Relaxed structures: In4Al4As3Sb5

One point defect at a time was put into In4Al4As3Sb5: Al vacancy (next to 2 As and 2 Sb); As-on-Al antisite (next to 2 As and 2 Sb). The perfect cell has 32 atoms. Its lattice was held, and the atoms relaxed.

In4Al4As3Sb5 (Fmm2), relaxed in r2SCAN:
{"group": "Fmm2", "cell": {"a": 8.706, "b": 8.772, "c": 24.753}, "sites": [["Al", "8d", 0.2372, 0, 0.2488], ["Al", "8d", 0.2457, 0, 0.4946], ["As", "4a", 0, 0, 0.1918], ["As", "4a", 0, 0, 0.4404], ["As", "4a", 0, 0, 0.9443], ["In", "8c", 0, 0.2401, 0.1261], ["In", "8c", 0, 0.245, 0.8807], ["Sb", "4a", 0, 0, 0.692], ["Sb", "8b", 0.25, 0.25, 0.0555], ["Sb", "8b", 0.25, 0.25, 0.31]]}

In4Al4As3Sb5 (Fmm2), relaxed in PBEsol:
{"group": "Fmm2", "cell": {"a": 8.684, "b": 8.743, "c": 24.616}, "sites": [["Al", "8d", 0.2369, 0, 0.2488], ["Al", "8d", 0.2452, 0, 0.4945], ["As", "4a", 0, 0, 0.1915], ["As", "4a", 0, 0, 0.4401], ["As", "4a", 0, 0, 0.9445], ["In", "8c", 0, 0.2403, 0.1261], ["In", "8c", 0, 0.2444, 0.8808], ["Sb", "4a", 0, 0, 0.692], ["Sb", "8b", 0.25, 0.25, 0.0556], ["Sb", "8b", 0.25, 0.25, 0.3101]]}

In4Al4As3Sb5 (Fmm2), relaxed in r2SCAN+D3(BJ):
{"group": "Fmm2", "cell": {"a": 8.663, "b": 8.729, "c": 24.626}, "sites": [["Al", "8d", 0.2371, 0, 0.2488], ["Al", "8d", 0.2455, 0, 0.4945], ["As", "4a", 0, 0, 0.1919], ["As", "4a", 0, 0, 0.4403], ["As", "4a", 0, 0, 0.9444], ["In", "8c", 0, 0.24, 0.1261], ["In", "8c", 0, 0.2447, 0.8808], ["Sb", "4a", 0, 0, 0.692], ["Sb", "8b", 0.25, 0.25, 0.0555], ["Sb", "8b", 0.25, 0.25, 0.31]]}

A neutral Al vacancy (next to 2 As and 2 Sb) in In4Al4As3Sb5 (Fmm2), 32-atom cell, relaxed in r2SCAN:
31
Lattice="8.7061 0 0 0 -8.7717 0 -4.353 0 -12.3764" pbc="T T T"
Al 2.216 -4.386 -12.258
Al -2.202 -4.386 -12.242
Al 2.142 0 -12.19
As -0.047 0 -11.062
As 4.378 0 -11.135
As 0.009 -4.386 -10.983
As 4.353 -4.386 -10.9
In 4.349 -6.686 -9.509
In -0.004 -6.612 -9.511
In -0.004 -2.16 -9.511
In 4.349 -2.086 -9.509
Sb -2.178 -6.584 -7.695
Sb 2.173 -6.592 -7.694
Sb -2.178 -2.187 -7.695
Sb 2.173 -2.179 -7.694
Al 2.289 -4.386 -6.181
Al 6.418 -4.386 -6.162
Al -2.064 0 -6.154
Al 2.064 0 -6.152
Sb 0.02 -4.386 -4.729
As 4.334 -4.386 -4.733
As 0.003 0 -4.725
Sb 4.351 0 -4.727
In 0.079 -6.672 -3.063
In 4.275 -6.492 -3.071
In 4.275 -2.28 -3.071
In 0.079 -2.099 -3.063
Sb 6.528 -6.591 -1.382
Sb 6.528 -2.181 -1.382
Sb 2.185 -6.747 -1.176
Sb 2.185 -2.025 -1.176

A neutral Al vacancy (next to 2 As and 2 Sb) in In4Al4As3Sb5 (Fmm2), 32-atom cell, relaxed in PBEsol:
31
Lattice="8.6836 0 0 0 -8.743 0 -4.3418 0 -12.308" pbc="T T T"
Al -2.196 -4.372 -12.232
Al 2.212 -4.372 -12.193
Al 2.141 0 -12.091
As -0.114 0 -11.061
As 4.442 0 -11.142
As -0.002 -4.372 -10.947
As 4.358 -4.372 -10.859
In 4.353 -6.672 -9.479
In -0.015 -6.595 -9.48
In -0.015 -2.148 -9.48
In 4.353 -2.071 -9.479
Sb -2.171 -6.556 -7.651
Sb 2.17 -6.575 -7.685
Sb -2.171 -2.187 -7.651
Sb 2.17 -2.168 -7.685
Al 2.28 -4.372 -6.168
Al 6.392 -4.372 -6.097
Al -2.055 0 -6.116
Al 2.057 0 -6.132
Sb 0.033 -4.372 -4.683
As 4.296 -4.372 -4.673
As 0.012 0 -4.688
Sb 4.333 0 -4.703
In 0.118 -6.656 -3.025
In 4.221 -6.486 -3.03
In 4.221 -2.257 -3.03
In 0.118 -2.087 -3.025
Sb 6.509 -6.58 -1.375
Sb 6.509 -2.163 -1.375
Sb 2.177 -6.847 -1.067
Sb 2.177 -1.896 -1.067

A neutral Al vacancy (next to 2 As and 2 Sb) in In4Al4As3Sb5 (Fmm2), 32-atom cell, relaxed in r2SCAN+D3(BJ):
31
Lattice="8.6632 0 0 0 -8.7292 0 -4.3316 0 -12.3131" pbc="T T T"
Al -2.192 -4.365 -12.195
Al 2.206 -4.365 -12.193
Al 2.132 0 -12.117
As 4.384 0 -11.106
As -0.073 0 -11.03
As 0.006 -4.365 -10.935
As 4.336 -4.365 -10.849
In 4.335 -6.659 -9.469
In -0.009 -6.583 -9.471
In -0.009 -2.146 -9.471
In 4.335 -2.071 -9.469
Sb -2.167 -6.551 -7.652
Sb 2.163 -6.562 -7.666
Sb -2.167 -2.178 -7.652
Sb 2.163 -2.167 -7.666
Al 2.277 -4.365 -6.16
Al 6.382 -4.365 -6.12
Al -2.052 0 -6.119
Al 2.054 0 -6.126
Sb 0.025 -4.365 -4.7
As 4.302 -4.365 -4.701
As 0.007 0 -4.7
Sb 4.327 0 -4.705
In 0.094 -6.643 -3.042
In 4.238 -6.464 -3.048
In 4.238 -2.265 -3.048
In 0.094 -2.087 -3.042
Sb 6.495 -6.561 -1.373
Sb 6.495 -2.168 -1.373
Sb 2.173 -6.756 -1.128
Sb 2.173 -1.973 -1.128

A neutral As-on-Al antisite (next to 2 As and 2 Sb) in In4Al4As3Sb5 (Fmm2), 32-atom cell, relaxed in r2SCAN:
32
Lattice="8.7061 0 0 0 -8.7717 0 -4.353 0 -12.3764" pbc="T T T"
Al 2.219 -4.386 -12.253
Al -2.209 -4.386 -12.208
As -2.132 0 -12.201
Al 2.13 0 -12.237
As 0.013 -4.386 -10.993
As 4.345 -4.386 -10.896
As 4.193 0 -10.941
As 0.141 0 -10.843
In 4.312 -6.622 -9.415
In 0.027 -6.529 -9.413
In 0.027 -2.243 -9.413
In 4.312 -2.15 -9.415
Sb -2.182 -6.587 -7.705
Sb -2.182 -2.185 -7.705
Sb 2.171 -6.561 -7.63
Sb 2.171 -2.21 -7.63
Al 6.427 -4.386 -6.205
Al -2.07 0 -6.181
Al 2.06 0 -6.155
Al 2.291 -4.386 -6.119
Sb -0.014 -4.386 -4.758
As 4.383 -4.386 -4.77
As -0.012 0 -4.758
Sb 4.356 0 -4.762
In -0.027 -6.669 -3.136
In 4.393 -6.486 -3.149
In 4.393 -2.285 -3.149
In -0.027 -2.102 -3.136
Sb 6.529 -6.584 -1.368
Sb 2.188 -6.537 -1.431
Sb 2.188 -2.235 -1.431
Sb 6.529 -2.188 -1.368

A neutral As-on-Al antisite (next to 2 As and 2 Sb) in In4Al4As3Sb5 (Fmm2), 32-atom cell, relaxed in PBEsol:
32
Lattice="8.6836 0 0 0 -8.743 0 -4.3418 0 -12.308" pbc="T T T"
Al 2.216 -4.372 -12.177
Al 2.122 0 -12.175
Al -2.209 -4.372 -12.129
As -2.126 0 -12.143
As 0.013 -4.372 -10.934
As 4.21 0 -10.9
As 4.332 -4.372 -10.821
As 0.124 0 -10.783
In 4.308 -6.606 -9.365
In 0.023 -6.503 -9.363
In 0.023 -2.24 -9.363
In 4.308 -2.137 -9.365
Sb -2.175 -6.567 -7.662
Sb -2.175 -2.176 -7.662
Sb 2.167 -6.545 -7.597
Sb 2.167 -2.198 -7.597
Al 6.409 -4.372 -6.169
Al 2.29 -4.372 -6.091
Al -2.063 0 -6.141
Al 2.052 0 -6.12
Sb -0.01 -4.372 -4.736
As 4.371 -4.372 -4.736
As -0.011 0 -4.722
Sb 4.342 0 -4.735
In -0.028 -6.644 -3.119
In 4.378 -6.467 -3.128
In 4.378 -2.276 -3.128
In -0.028 -2.099 -3.119
Sb 6.512 -6.559 -1.362
Sb 2.177 -6.508 -1.421
Sb 2.177 -2.235 -1.421
Sb 6.512 -2.184 -1.362

A neutral As-on-Al antisite (next to 2 As and 2 Sb) in In4Al4As3Sb5 (Fmm2), 32-atom cell, relaxed in r2SCAN+D3(BJ):
32
Lattice="8.6632 0 0 0 -8.7292 0 -4.3316 0 -12.3131" pbc="T T T"
Al 2.209 -4.365 -12.188
Al 2.117 0 -12.179
Al -2.2 -4.365 -12.143
As -2.12 0 -12.133
As 0.013 -4.365 -10.94
As 4.172 0 -10.89
As 4.323 -4.365 -10.838
As 0.143 0 -10.785
In 4.291 -6.592 -9.37
In 0.027 -6.495 -9.367
In 0.027 -2.234 -9.367
In 4.291 -2.137 -9.37
Sb -2.171 -6.556 -7.667
Sb -2.171 -2.174 -7.667
Sb 2.161 -6.529 -7.591
Sb 2.161 -2.2 -7.591
Al 6.395 -4.365 -6.174
Al 2.281 -4.365 -6.086
Al -2.059 0 -6.149
Al 2.049 0 -6.124
Sb -0.014 -4.365 -4.734
As 4.362 -4.365 -4.746
As -0.012 0 -4.734
Sb 4.334 0 -4.738
In -0.027 -6.638 -3.12
In 4.37 -6.454 -3.132
In 4.37 -2.275 -3.132
In -0.027 -2.091 -3.12
Sb 6.497 -6.551 -1.36
Sb 2.176 -6.505 -1.42
Sb 2.176 -2.224 -1.42
Sb 6.497 -2.179 -1.36
